Relaxed structures from a DFT study of interstitial K in Si2ON2 (Cmc21)

They can include metastable forms and reference structures, such as a clean host or a free molecule. Learned potentials proposed many of the starting structures, and made any amorphous part.

A periodic cell (KN32O16Si32, charge +1), relaxed in r2SCAN:
81
Lattice="8.8846 -5.5009 0 -8.8846 -5.5009 0 0 -5.5009 -9.712" pbc="T T T"
K 0 -13.112 -9.69
O -0.002 -15.523 -9.472
O -4.474 -12.611 -9.494
O 4.475 -12.624 -9.478
O 0.003 -9.976 -9.496
N -2.438 -14.404 -8.969
N 2.432 -14.402 -8.967
N -2.467 -8.92 -8.955
N 2.473 -8.917 -8.954
N -6.91 -11.692 -8.938
N -2.032 -11.652 -8.947
N 6.909 -11.695 -8.942
N 2.035 -11.65 -8.945
Si -1.606 -11.786 -7.277
Si 1.606 -11.786 -7.275
Si -6.035 -9.062 -7.293
Si -2.879 -9.058 -7.291
Si 2.879 -9.056 -7.288
Si 6.035 -9.063 -7.293
Si -1.573 -6.326 -7.277
Si 1.572 -6.325 -7.275
O 0 -12.116 -7.177
O -4.458 -9.387 -7.096
O 4.457 -9.386 -7.089
O -0.001 -6.664 -7.047
N -2.483 -13.057 -6.531
N 2.482 -13.056 -6.529
N -6.959 -10.3 -6.545
N -1.955 -10.29 -6.52
N 1.954 -10.289 -6.52
N 6.961 -10.301 -6.546
N -2.515 -7.554 -6.533
N 2.514 -7.553 -6.529
Si -1.573 -10.143 -4.851
Si 1.571 -10.142 -4.85
Si -6.024 -7.401 -4.858
Si -2.889 -7.406 -4.867
Si 2.89 -7.404 -4.864
Si 6.024 -7.404 -4.86
Si -1.572 -4.649 -4.872
Si 1.572 -4.646 -4.871
O -0.001 -9.814 -4.609
O -4.455 -7.075 -4.609
O 4.457 -7.077 -4.609
O 0 -4.338 -4.604
N -1.932 -11.664 -4.114
N 1.933 -11.661 -4.111
N -6.386 -8.913 -4.112
N -2.502 -8.908 -4.1
N 2.498 -8.905 -4.098
N 6.384 -8.917 -4.114
N -1.97 -6.156 -4.129
N 1.976 -6.152 -4.126
Si -1.593 -6.286 -2.475
Si 1.602 -6.284 -2.472
Si -2.862 -9.059 -2.432
Si 2.862 -9.06 -2.43
Si -7.321 -6.316 -2.444
Si 7.314 -6.318 -2.445
Si -2.878 -3.556 -2.446
Si 2.876 -3.55 -2.444
O 0.004 -6.581 -2.275
O -0.003 -12.133 -2.183
O 4.435 -9.36 -2.169
O -4.436 -9.343 -2.168
N -1.956 -10.314 -1.679
N 1.948 -10.311 -1.678
N -6.409 -7.556 -1.683
N -2.442 -7.556 -1.664
N 2.454 -7.553 -1.662
N 6.399 -7.559 -1.686
N -1.966 -4.803 -1.685
N 1.972 -4.802 -1.683
Si -2.921 -7.411 -0.012
Si 2.921 -7.41 -0.009
Si -7.282 -4.725 -0.005
Si -1.597 -4.665 -0.015
Si 1.604 -4.663 -0.014
Si 7.276 -4.726 -0.006
Si -2.842 -1.934 -0.016
Si 2.842 -1.929 -0.016

A periodic cell (KN32O16Si32, charge -1), relaxed in r2SCAN:
81
Lattice="8.8846 -5.5009 0 -8.8846 -5.5009 0 0 -5.5009 -9.712" pbc="T T T"
Si -7.332 -10.2 -9.696
Si -1.529 -10.206 -9.697
Si 1.639 -10.173 -9.695
Si 7.271 -10.171 -9.696
O -4.435 -12.549 -9.61
O -0.02 -15.376 -9.467
O 4.457 -12.718 -9.516
O 0.045 -9.889 -9.468
N -2.559 -14.451 -8.977
N 1.987 -11.696 -8.964
N 6.933 -11.698 -8.966
N -2.44 -8.95 -8.95
N 2.575 -8.946 -8.974
N 2.471 -14.449 -8.948
N -6.926 -11.71 -8.94
N -1.943 -11.712 -8.94
O 4.448 -10.482 -7.65
Si -1.506 -11.9 -7.268
Si 1.661 -11.773 -7.28
Si 3.29 -9.243 -7.334
Si 5.607 -9.246 -7.336
Si -6.04 -9.042 -7.281
Si -2.814 -9.042 -7.283
Si 1.531 -6.397 -7.266
Si -1.635 -6.271 -7.28
K -4.43 -11.686 -7.249
O 0.078 -12.059 -7.054
O -4.427 -9.254 -7.075
O -0.052 -6.538 -7.03
N -2.387 -13.13 -6.509
N 2.471 -13.076 -6.506
N -6.859 -10.363 -6.532
N -1.992 -10.36 -6.534
N 2.073 -10.303 -6.52
N 6.82 -10.304 -6.523
N -2.443 -7.575 -6.508
N 2.412 -7.635 -6.512
Si -1.564 -10.198 -4.868
Si 1.611 -10.17 -4.896
Si 2.846 -7.47 -4.881
Si 6.061 -7.468 -4.881
Si -2.849 -7.427 -4.851
Si -1.59 -4.667 -4.9
Si 1.588 -4.696 -4.869
Si -6.01 -7.426 -4.849
O 0.017 -9.884 -4.671
O 4.453 -7.131 -4.706
O 0.006 -4.378 -4.686
O -4.429 -7.129 -4.608
N -1.959 -11.69 -4.092
N 1.965 -11.678 -4.098
N -6.392 -8.943 -4.107
N -2.47 -8.944 -4.108
N 2.498 -8.948 -4.07
N 6.409 -8.948 -4.072
N -1.937 -6.178 -4.102
N 1.979 -6.191 -4.093
Si -2.85 -9.09 -2.437
Si 2.876 -9.097 -2.411
Si -7.31 -6.33 -2.438
Si -1.551 -6.33 -2.439
Si 1.597 -6.336 -2.428
Si 7.31 -6.336 -2.428
Si -2.852 -3.596 -2.413
Si 2.872 -3.589 -2.437
O 0.002 -12.152 -2.201
O -4.431 -9.388 -2.214
O 4.454 -9.417 -2.169
O 0.021 -6.652 -2.198
N -1.946 -10.334 -1.674
N 1.952 -10.338 -1.653
N -6.414 -7.587 -1.691
N -2.452 -7.587 -1.692
N 2.496 -7.588 -1.668
N 6.414 -7.59 -1.668
N -1.929 -4.837 -1.654
N 1.97 -4.834 -1.673
Si -2.848 -7.46 -0.024
Si 2.876 -7.445 -0.002
Si 2.864 -1.958 -0.024
Si -2.846 -1.946 -0.001

A periodic cell (KN32O16Si32, charge -3), relaxed in r2SCAN:
81
Lattice="8.8846 -5.5009 0 -8.8846 -5.5009 0 0 -5.5009 -9.712" pbc="T T T"
Si -2.877 -12.891 -9.669
Si 2.858 -12.889 -9.669
Si -1.589 -10.197 -9.71
Si 1.574 -10.194 -9.709
Si -2.832 -7.408 -9.694
Si 2.815 -7.404 -9.692
O -0.011 -15.29 -9.609
O -0.008 -9.885 -9.597
O -4.477 -12.613 -9.485
O 4.46 -12.619 -9.488
N -7.005 -11.668 -8.978
N 6.985 -11.67 -8.98
N -2.481 -8.928 -8.974
N 2.464 -8.924 -8.971
N -2.506 -14.435 -8.947
N 2.482 -14.43 -8.944
N -1.972 -11.663 -8.938
N 1.962 -11.658 -8.936
O -0.013 -7.684 -7.701
Si -5.978 -9.078 -7.263
Si 5.958 -9.081 -7.265
Si -2.776 -9.044 -7.283
Si 2.756 -9.042 -7.28
Si -1.181 -6.472 -7.343
Si 1.156 -6.472 -7.342
K -0.009 -14.43 -7.229
Si -1.187 -11.792 -7.213
Si 1.17 -11.791 -7.217
O -4.382 -9.264 -7.044
O 4.362 -9.259 -7.033
N -2.36 -13.082 -6.563
N 2.342 -13.076 -6.563
N -6.835 -10.358 -6.521
N 6.819 -10.364 -6.525
N -1.886 -10.294 -6.538
N 1.867 -10.295 -6.536
N -2.377 -7.544 -6.537
N 2.351 -7.543 -6.535
O -0.016 -11.99 -5.877
Si -1.533 -10.172 -4.869
Si 1.52 -10.166 -4.866
Si -6.076 -7.405 -4.919
Si -2.869 -7.418 -4.921
Si 2.85 -7.413 -4.921
Si 6.058 -7.407 -4.92
Si -1.629 -4.705 -4.895
Si 1.609 -4.7 -4.893
O 4.451 -7.145 -4.751
O -4.47 -7.15 -4.747
O -0.01 -4.423 -4.71
O -0.007 -9.747 -4.448
N -2.041 -11.632 -4.077
N 2.024 -11.629 -4.077
N -6.455 -8.898 -4.098
N -2.502 -8.914 -4.119
N 2.485 -8.909 -4.117
N 6.431 -8.904 -4.101
N -2.01 -6.176 -4.081
N 1.993 -6.172 -4.08
Si -2.887 -9.048 -2.456
Si 2.868 -9.045 -2.454
Si -7.3 -6.297 -2.442
Si -1.6 -6.321 -2.425
Si 1.582 -6.317 -2.425
Si 7.281 -6.299 -2.444
Si -2.853 -3.55 -2.441
Si 2.834 -3.547 -2.44
O -0.009 -12.082 -2.243
O -4.468 -9.355 -2.229
O 4.448 -9.356 -2.226
O -0.009 -6.626 -2.228
N -2.002 -10.304 -1.684
N 1.982 -10.301 -1.683
N -6.422 -7.554 -1.668
N -2.505 -7.563 -1.654
N 2.487 -7.56 -1.654
N 6.405 -7.558 -1.67
N -1.978 -4.815 -1.682
N 1.96 -4.812 -1.681
Si -7.298 -4.675 -0.02
Si 7.276 -4.678 -0.021

A periodic cell (KN32O16Si32, charge -2, atomic moments summing to 0.3 μB), relaxed in r2SCAN:
81
Lattice="8.8846 -5.5009 0 -8.8846 -5.5009 0 0 -5.5009 -9.712" pbc="T T T"
Si -2.862 -12.902 -9.708
Si 2.869 -12.886 -9.703
Si 7.275 -10.25 -9.706
Si -7.267 -10.24 -9.705
O -0.002 -9.803 -9.703
O 0.004 -15.589 -9.469
O -4.44 -12.65 -9.517
O 4.45 -12.639 -9.514
N -2.429 -14.43 -8.979
N 2.433 -14.416 -8.978
N -1.941 -11.685 -8.974
N 1.947 -11.671 -8.969
N -2.501 -8.961 -8.961
N 2.491 -8.948 -8.957
N -6.872 -11.71 -8.943
N 6.889 -11.723 -8.945
Si -2.879 -9.132 -7.281
Si 2.877 -9.123 -7.278
Si -6.086 -9.002 -7.284
Si 6.083 -9.015 -7.286
Si -1.583 -6.354 -7.284
Si 1.591 -6.344 -7.283
Si -1.106 -11.835 -7.228
Si 1.098 -11.815 -7.223
O -4.494 -9.326 -7.088
O 4.489 -9.337 -7.096
O 0.005 -6.667 -7.088
N -6.951 -10.318 -6.553
N 6.948 -10.33 -6.554
N -2.359 -13.052 -6.54
N 2.35 -13.037 -6.539
N -1.946 -10.328 -6.543
N 1.943 -10.314 -6.531
N -2.5 -7.592 -6.549
N 2.511 -7.578 -6.545
O -0.021 -11.807 -5.779
Si -1.46 -10.232 -4.911
Si 1.496 -10.2 -4.892
Si -2.886 -7.475 -4.886
Si 2.898 -7.454 -4.883
Si -6.067 -7.396 -4.91
Si 6.071 -7.404 -4.907
Si -1.584 -4.68 -4.883
Si 1.58 -4.667 -4.882
O -4.464 -7.159 -4.677
O 4.474 -7.145 -4.668
O -0.002 -4.421 -4.609
O 0.011 -9.66 -4.432
N -2.011 -11.652 -4.059
N 2.024 -11.637 -4.06
N -2.468 -8.959 -4.128
N -6.419 -8.912 -4.115
N 2.488 -8.936 -4.116
N 6.412 -8.927 -4.116
N -2.006 -6.184 -4.139
N 2.014 -6.168 -4.136
Si -2.836 -9.085 -2.47
Si 2.847 -9.07 -2.457
Si -1.608 -6.302 -2.485
Si 1.615 -6.289 -2.482
Si -2.874 -3.568 -2.456
Si 2.88 -3.559 -2.458
Si -7.298 -6.321 -2.441
Si 7.308 -6.331 -2.441
O 0.004 -6.548 -2.317
O 0.006 -12.135 -2.208
O -4.423 -9.348 -2.218
O 4.429 -9.346 -2.203
N -1.956 -10.333 -1.661
N 1.959 -10.32 -1.662
N -6.403 -7.574 -1.671
N -2.432 -7.586 -1.679
N 2.444 -7.569 -1.675
N 6.416 -7.586 -1.67
N -2.011 -4.835 -1.695
N 2.011 -4.82 -1.694
K 0.006 -7.692 -0.08
Si -1.584 -4.702 -0.007
Si 1.582 -4.691 -0.006
Si -2.867 -1.975 -0.006
Si 2.873 -1.967 -0.005

A periodic cell (KN32O16Si32, atomic moments summing to 0.4 μB), relaxed in r2SCAN:
81
Lattice="8.8846 -5.5009 0 -8.8846 -5.5009 0 0 -5.5009 -9.712" pbc="T T T"
O -4.43 -12.548 -9.708
Si -7.303 -10.219 -9.708
Si -1.558 -10.218 -9.71
O 0.006 -15.413 -9.463
O 4.453 -12.649 -9.475
O 0.018 -9.908 -9.466
N -2.537 -14.481 -8.992
N 2.498 -14.464 -8.961
N 1.967 -11.714 -8.974
N 6.939 -11.713 -8.974
N -2.475 -8.962 -8.961
N 2.562 -8.983 -8.992
N -6.888 -11.73 -8.946
N -1.971 -11.728 -8.947
Si -1.528 -11.882 -7.286
Si 1.6 -11.797 -7.298
K -4.431 -11.62 -7.328
Si 3.051 -9.099 -7.31
Si 5.861 -9.101 -7.31
Si -6.04 -9.032 -7.285
Si -2.823 -9.032 -7.286
Si 1.55 -6.382 -7.285
Si -1.577 -6.296 -7.298
O 0.033 -12.154 -7.059
O -0.011 -6.655 -7.06
O -4.431 -9.228 -7.039
O 4.456 -9.847 -6.798
N 1.94 -10.291 -6.573
N 6.972 -10.29 -6.573
N -2.438 -13.122 -6.508
N 2.47 -13.059 -6.522
N -6.87 -10.363 -6.543
N -1.993 -10.362 -6.543
N -2.449 -7.558 -6.522
N 2.459 -7.621 -6.507
Si -1.58 -10.199 -4.869
Si 1.575 -10.186 -4.904
Si -6.005 -7.426 -4.861
Si -2.857 -7.425 -4.861
Si -1.55 -4.686 -4.904
Si 1.605 -4.699 -4.868
Si 2.853 -7.479 -4.849
Si 6.055 -7.478 -4.849
O -0.007 -9.88 -4.651
O 4.454 -7.156 -4.701
O -4.431 -7.109 -4.616
O 0.031 -4.381 -4.649
N -1.96 -11.702 -4.104
N 1.944 -11.692 -4.119
N -6.361 -8.954 -4.126
N -2.499 -8.953 -4.126
N 2.486 -8.969 -4.09
N 6.423 -8.969 -4.09
N -1.921 -6.191 -4.119
N 1.984 -6.202 -4.103
Si -2.852 -9.105 -2.451
Si -7.322 -6.352 -2.453
Si -1.539 -6.351 -2.453
Si 2.877 -9.125 -2.427
Si 1.602 -6.356 -2.437
Si 7.306 -6.356 -2.437
Si -2.854 -3.623 -2.428
Si 2.876 -3.605 -2.45
O -0.007 -12.174 -2.205
O -4.43 -9.396 -2.195
O 4.454 -9.446 -2.198
O 0.03 -6.672 -2.205
N -1.944 -10.352 -1.689
N 1.955 -10.363 -1.666
N -6.436 -7.614 -1.705
N -2.425 -7.614 -1.706
N 2.515 -7.607 -1.683
N 6.391 -7.605 -1.684
N -1.933 -4.86 -1.667
N 1.968 -4.853 -1.689
Si -2.855 -7.478 -0.053
Si 2.88 -1.979 -0.052
Si 2.88 -7.454 -0.014
Si 1.6 -4.703 -0.013
Si 7.308 -4.703 -0.013
Si -2.859 -1.952 -0.014

A periodic cell (KN32O16Si32, charge -5), relaxed in r2SCAN:
81
Lattice="8.8846 -5.5009 0 -8.8846 -5.5009 0 0 -5.5009 -9.712" pbc="T T T"
Si -7.255 -10.328 -9.693
Si -1.605 -10.325 -9.69
O 0.035 -15.502 -9.502
O 4.453 -12.724 -9.515
O -0.011 -9.997 -9.507
N -2.478 -14.469 -9.005
N 2.469 -14.483 -8.959
N -6.844 -11.809 -8.962
N -2.017 -11.802 -8.957
N 1.984 -11.724 -8.966
N 6.922 -11.721 -8.963
N -2.442 -8.978 -8.955
N 2.504 -8.974 -9.013
Si 3.316 -9.058 -7.452
Si 5.592 -9.044 -7.441
Si -1.553 -11.949 -7.332
Si 1.643 -11.764 -7.282
K -4.43 -11.575 -7.308
Si -6.058 -9.065 -7.293
Si -2.801 -9.062 -7.29
Si 1.579 -6.455 -7.334
Si -1.621 -6.259 -7.279
O 0.049 -12.056 -7.077
O -4.429 -9.172 -7.076
O -0.025 -6.549 -7.073
N -6.837 -10.406 -6.562
N -2.019 -10.4 -6.557
N -2.453 -13.142 -6.538
N 2.421 -13.106 -6.519
N 2.149 -10.333 -6.529
N 6.748 -10.328 -6.527
N -2.398 -7.601 -6.516
N 2.485 -7.649 -6.545
O 4.464 -8.69 -5.401
Si -1.575 -10.303 -4.889
Si 1.634 -10.198 -4.913
Si 3.116 -7.616 -4.926
Si 5.802 -7.607 -4.92
Si -6.037 -7.485 -4.859
Si -2.829 -7.481 -4.856
Si 1.598 -4.809 -4.895
Si -1.613 -4.694 -4.911
O 0.016 -9.968 -4.766
O 0.007 -4.474 -4.779
O -4.433 -7.23 -4.678
O 4.454 -6.649 -4.459
N -1.927 -11.792 -4.14
N 1.986 -11.713 -4.105
N -6.438 -9.001 -4.141
N -2.425 -8.996 -4.137
N 1.949 -6.299 -4.146
N -1.971 -6.206 -4.103
N 2.363 -8.945 -4.017
N 6.556 -8.938 -4.011
Si -2.865 -9.15 -2.46
Si 1.57 -6.392 -2.492
Si 7.336 -6.388 -2.486
Si 2.885 -3.653 -2.465
O -4.432 -9.592 -2.424
Si 2.847 -9.127 -2.42
Si -7.249 -6.408 -2.424
Si -1.616 -6.405 -2.422
Si -2.821 -3.623 -2.417
O 4.455 -9.343 -2.273
O 0.037 -12.192 -2.213
O -0.016 -6.691 -2.219
N -1.923 -10.386 -1.701
N 1.986 -10.396 -1.66
N -6.323 -7.649 -1.746
N -2.54 -7.646 -1.742
N 2.462 -7.623 -1.658
N 6.444 -7.62 -1.654
N -1.963 -4.893 -1.656
N 1.944 -4.89 -1.706
O -4.431 -6.128 -0.259
Si -5.532 -7.518 -0.079
Si -3.333 -7.52 -0.072
Si 2.856 -7.476 -0.008
Si 1.608 -4.687 -0.01
Si 7.299 -4.683 -0.005
Si -2.834 -1.973 -0.004

A periodic cell (KN32O16Si32, charge -4, atomic moments summing to 0.3 μB), relaxed in r2SCAN:
81
Lattice="8.8846 -5.5009 0 -8.8846 -5.5009 0 0 -5.5009 -9.712" pbc="T T T"
Si -7.26 -10.314 -9.699
Si -1.602 -10.312 -9.698
O 0.032 -15.501 -9.487
O 4.453 -12.714 -9.51
O -0.009 -9.998 -9.492
N -2.504 -14.472 -9.008
N 2.472 -14.483 -8.96
N -6.833 -11.799 -8.96
N -2.029 -11.795 -8.957
N 1.991 -11.721 -8.967
N 6.915 -11.718 -8.964
N -2.447 -8.979 -8.958
N 2.526 -8.975 -9.013
Si 3.268 -9.081 -7.412
Si 5.636 -9.073 -7.404
Si -1.554 -11.943 -7.327
Si 1.647 -11.774 -7.289
K -4.43 -11.571 -7.302
Si -6.056 -9.064 -7.294
Si -2.804 -9.061 -7.293
Si 1.579 -6.445 -7.328
Si -1.625 -6.27 -7.287
O 0.05 -12.037 -7.076
O -4.43 -9.177 -7.074
O -0.026 -6.533 -7.072
N -2.468 -13.146 -6.551
N -6.832 -10.408 -6.564
N -2.026 -10.404 -6.561
N 2.496 -7.65 -6.555
N 2.419 -13.108 -6.517
N 2.19 -10.343 -6.529
N 6.714 -10.34 -6.528
N -2.396 -7.605 -6.515
O 4.461 -8.697 -5.417
Si -1.57 -10.308 -4.893
Si 1.647 -10.201 -4.905
Si 3.125 -7.599 -4.921
Si 5.79 -7.593 -4.918
Si -6.033 -7.494 -4.858
Si -2.831 -7.491 -4.856
Si 1.594 -4.811 -4.896
Si -1.624 -4.699 -4.905
O 0.027 -9.98 -4.802
O -0.002 -4.483 -4.807
O -4.432 -7.241 -4.674
O 4.455 -6.631 -4.462
N -1.928 -11.798 -4.144
N 1.996 -11.717 -4.105
N -6.438 -9.008 -4.134
N -2.423 -9.005 -4.132
N 1.951 -6.302 -4.148
N -1.977 -6.212 -4.103
N 2.373 -8.938 -4.026
N 6.543 -8.933 -4.023
Si -2.857 -9.159 -2.458
Si 1.561 -6.4 -2.493
Si 7.346 -6.398 -2.489
Si 2.88 -3.66 -2.46
O -4.431 -9.572 -2.353
Si 2.848 -9.124 -2.423
Si -7.242 -6.409 -2.423
Si -1.621 -6.407 -2.421
Si -2.823 -3.621 -2.422
O 4.455 -9.34 -2.281
O 0.047 -12.205 -2.217
O -0.025 -6.705 -2.221
N -1.911 -10.39 -1.704
N 1.988 -10.396 -1.661
N -6.311 -7.651 -1.73
N -2.551 -7.65 -1.728
N 2.461 -7.624 -1.66
N 6.445 -7.621 -1.657
N -1.965 -4.893 -1.659
N 1.933 -4.893 -1.708
O -4.431 -6.136 -0.32
Si -5.569 -7.466 -0.069
Si -3.294 -7.466 -0.066
Si 2.859 -7.476 -0.012
Si 1.608 -4.686 -0.011
Si 7.298 -4.684 -0.008
Si -2.837 -1.973 -0.01

A periodic cell (KN32O16Si32, charge -2, atomic moments summing to 0.3 μB), relaxed in r2SCAN:
81
Lattice="8.8846 -5.5009 0 -8.8846 -5.5009 0 0 -5.5009 -9.712" pbc="T T T"
Si -7.301 -10.217 -9.709
O 0.039 -9.982 -9.675
O -0.007 -15.368 -9.567
O 4.502 -12.69 -9.515
O -4.439 -12.247 -9.224
N 2.488 -14.443 -8.957
N -1.944 -11.797 -9.043
N -6.923 -11.721 -8.996
N 6.983 -11.707 -9.022
N -2.411 -8.984 -9.015
N -2.467 -14.444 -8.948
N 2.035 -11.693 -8.933
N 2.337 -8.879 -8.855
Si -1.575 -11.896 -7.384
Si -1.525 -6.347 -7.352
Si 1.596 -11.86 -7.28
Si -5.983 -9.089 -7.298
Si -2.812 -9.111 -7.347
Si 2.843 -9.087 -7.268
Si 6.017 -9.108 -7.32
Si 1.633 -6.351 -7.337
O 0.012 -12.182 -7.107
O -4.395 -9.364 -7.108
O 4.434 -9.413 -7.074
O 0.045 -6.621 -7.06
N -1.925 -10.379 -6.604
N 6.936 -10.363 -6.568
N -2.417 -7.605 -6.607
N -2.468 -13.116 -6.547
N 2.479 -13.11 -6.515
N -6.841 -10.362 -6.545
N 1.96 -10.357 -6.508
N 2.508 -7.583 -6.502
Si -1.595 -10.192 -4.92
Si 1.564 -10.2 -4.855
Si 6.063 -7.472 -4.888
Si -2.85 -7.446 -4.936
Si 2.891 -7.449 -4.852
Si -1.512 -4.745 -4.919
Si 1.714 -4.677 -4.871
Si -5.969 -7.447 -4.836
O -4.405 -6.978 -4.832
O -0.016 -9.878 -4.652
O 0.079 -4.417 -4.72
O 4.484 -7.238 -4.606
N -2.545 -8.965 -4.222
N -1.883 -6.24 -4.153
N -1.947 -11.703 -4.147
N 1.964 -11.692 -4.095
N 6.495 -8.977 -4.125
N -6.3 -8.944 -4.077
N 2.461 -8.94 -4.099
N 2.045 -6.177 -4.091
Si -3.243 -9.103 -2.579
Si -1.562 -6.413 -2.457
Si 7.243 -6.231 -2.458
Si -2.868 -3.618 -2.475
Si 2.86 -9.064 -2.439
Si -7.275 -6.281 -2.412
Si 1.703 -6.252 -2.41
K 0.153 -3.37 -2.409
O 4.444 -9.38 -2.267
Si 3.428 -3.491 -2.338
O -0.028 -11.921 -2.227
O 0.076 -6.472 -2.233
N -2.124 -10.294 -1.703
N 1.988 -10.29 -1.667
N -6.465 -7.558 -1.684
N -2.507 -7.626 -1.749
N 2.514 -7.572 -1.667
N 6.473 -7.617 -1.726
N -1.988 -4.879 -1.723
N 2.222 -4.806 -1.634
O 4.271 -3.224 -0.703
Si -3.11 -7.554 -0.116
Si 7.278 -4.653 -0.074
Si 3.056 -2.024 -0.06
Si 2.906 -7.45 -0.001
Si -1.57 -4.805 -0.049
Si 1.682 -4.689 -0.004
Si -2.8 -1.97 -0.046

A periodic cell (KN32O16Si32, charge -3), relaxed in r2SCAN:
81
Lattice="8.8846 -5.5009 0 -8.8846 -5.5009 0 0 -5.5009 -9.712" pbc="T T T"
Si 2.817 -12.977 -9.706
Si -1.604 -10.226 -9.699
Si 7.243 -10.194 -9.688
Si 1.576 -10.141 -9.696
Si -2.887 -7.454 -9.701
O 0.014 -15.576 -9.524
O 4.398 -12.703 -9.477
O -0.018 -9.875 -9.493
N -2.428 -14.412 -8.984
N -6.8 -11.784 -8.978
N -1.974 -11.701 -8.955
N 1.927 -11.712 -8.963
N 2.404 -14.481 -8.946
N 6.867 -11.716 -8.947
N -2.494 -8.947 -8.945
N 2.477 -8.949 -8.936
Si 5.469 -8.387 -7.678
Si 1.593 -6.439 -7.363
K -0.156 -14.376 -7.325
Si -1.621 -11.767 -7.309
Si 1.588 -11.795 -7.29
Si -6.025 -9.147 -7.299
Si -2.877 -9.08 -7.285
Si 2.871 -9.095 -7.31
Si -1.603 -6.33 -7.263
O 0.004 -6.731 -7.196
O -4.459 -9.4 -7.051
O -0.006 -11.961 -7.026
O 4.427 -9.456 -6.937
N -2.362 -13.073 -6.48
N 2.404 -13.139 -6.543
N -6.936 -10.406 -6.54
N 1.99 -10.351 -6.499
N -1.998 -10.305 -6.496
N -2.498 -7.611 -6.509
N 2.438 -7.634 -6.484
N -1.909 -4.933 -6.467
Si 1.562 -10.212 -4.856
Si -6.052 -7.48 -4.867
Si 2.876 -7.486 -4.852
Si 6.067 -7.486 -4.86
Si -1.606 -4.758 -4.875
Si 1.578 -4.76 -4.853
Si -1.605 -10.19 -4.833
Si -2.877 -7.447 -4.842
O -4.477 -7.153 -4.668
O 4.463 -7.185 -4.659
O -0.014 -9.879 -4.628
O 0.01 -4.422 -4.609
N -1.962 -11.703 -4.077
N 1.905 -11.737 -4.127
N -6.408 -8.994 -4.129
N 2.476 -8.979 -4.084
N 6.44 -8.965 -4.071
N -2.497 -8.949 -4.078
N 1.968 -6.242 -4.072
N -1.989 -6.222 -4.046
Si -2.898 -9.078 -2.388
Si 2.858 -9.122 -2.422
Si -7.305 -6.399 -2.435
Si -1.641 -6.378 -2.376
Si 1.539 -6.359 -2.405
Si 7.298 -6.338 -2.407
Si -2.852 -3.602 -2.422
Si 2.874 -3.62 -2.435
O -4.455 -9.564 -2.333
O -0.01 -12.18 -2.196
O 4.441 -9.344 -2.24
O -0.034 -6.679 -2.187
N 1.95 -10.376 -1.703
N -1.965 -10.343 -1.668
N -6.363 -7.614 -1.743
N -2.582 -7.58 -1.671
N 2.444 -7.622 -1.659
N 6.38 -7.589 -1.66
N 1.934 -4.854 -1.669
N -1.945 -4.831 -1.666
O -4.441 -6.008 -0.323
Si -5.54 -7.369 -0.132
Si -3.354 -7.323 -0.002
Si -7.266 -4.829 -0.02

A periodic cell (KN32O16Si32, charge -1), relaxed in r2SCAN:
81
Lattice="8.8846 -5.5009 0 -8.8846 -5.5009 0 0 -5.5009 -9.712" pbc="T T T"
Si 1.688 -10.199 -9.704
O 0.052 -9.982 -9.695
O -0.03 -15.376 -9.618
O 4.494 -12.706 -9.518
O -4.438 -12.243 -9.237
N -2.476 -14.434 -8.958
N 2.466 -14.448 -8.957
N -1.93 -11.79 -9.044
N -6.936 -11.724 -9.006
N 6.965 -11.706 -9.021
N -2.401 -8.982 -9.011
N 2.036 -11.701 -8.932
N 2.344 -8.876 -8.867
Si -1.563 -11.892 -7.378
Si -1.536 -6.345 -7.351
Si 1.602 -11.862 -7.277
Si -5.983 -9.098 -7.304
Si -2.817 -9.113 -7.347
Si 2.846 -9.083 -7.274
Si 6.014 -9.1 -7.323
Si 1.621 -6.352 -7.339
O 0.02 -12.188 -7.098
O -4.397 -9.382 -7.115
O 4.435 -9.414 -7.077
O 0.033 -6.63 -7.066
N -2.471 -13.107 -6.554
N -1.916 -10.371 -6.6
N 6.94 -10.353 -6.577
N -2.449 -7.596 -6.601
N 2.508 -13.107 -6.514
N -6.85 -10.36 -6.543
N 1.96 -10.352 -6.519
N 2.51 -7.578 -6.51
Si -1.576 -10.193 -4.92
Si 1.571 -10.194 -4.866
Si 6.059 -7.467 -4.894
Si -2.838 -7.448 -4.929
Si 2.895 -7.447 -4.86
Si -1.508 -4.731 -4.929
Si 1.711 -4.677 -4.867
Si -5.984 -7.456 -4.836
O -4.403 -7.063 -4.674
O 0.082 -4.406 -4.714
O -0.004 -9.874 -4.645
O 4.485 -7.211 -4.599
N -2.508 -8.961 -4.196
N -1.877 -6.229 -4.163
N -1.946 -11.699 -4.147
N 1.955 -11.695 -4.112
N 6.492 -8.971 -4.132
N -6.304 -8.948 -4.051
N 2.475 -8.941 -4.109
N 2.043 -6.179 -4.091
Si -3.144 -9.073 -2.545
Si -1.557 -6.386 -2.471
Si 7.245 -6.249 -2.465
Si -2.87 -3.617 -2.483
Si 2.866 -9.068 -2.447
Si -7.276 -6.269 -2.432
Si 1.695 -6.275 -2.418
K 0.152 -3.369 -2.407
O 4.447 -9.385 -2.268
Si 3.357 -3.524 -2.272
O -0.028 -11.913 -2.209
O 0.071 -6.475 -2.224
N -2.535 -7.593 -1.762
N -2.185 -10.319 -1.705
N 1.992 -10.293 -1.676
N 2.515 -7.578 -1.671
N 6.47 -7.619 -1.727
N -6.416 -7.54 -1.719
N -1.985 -4.871 -1.726
N 2.242 -4.829 -1.632
O 4.259 -3.235 -0.731
Si -3.089 -7.521 -0.097
Si -1.561 -4.795 -0.052
Si 7.254 -4.66 -0.068
Si 3.052 -2.007 -0.055
Si 2.899 -7.462 -0.002
Si -7.317 -4.717 -0.012
Si -2.807 -1.977 -0.046
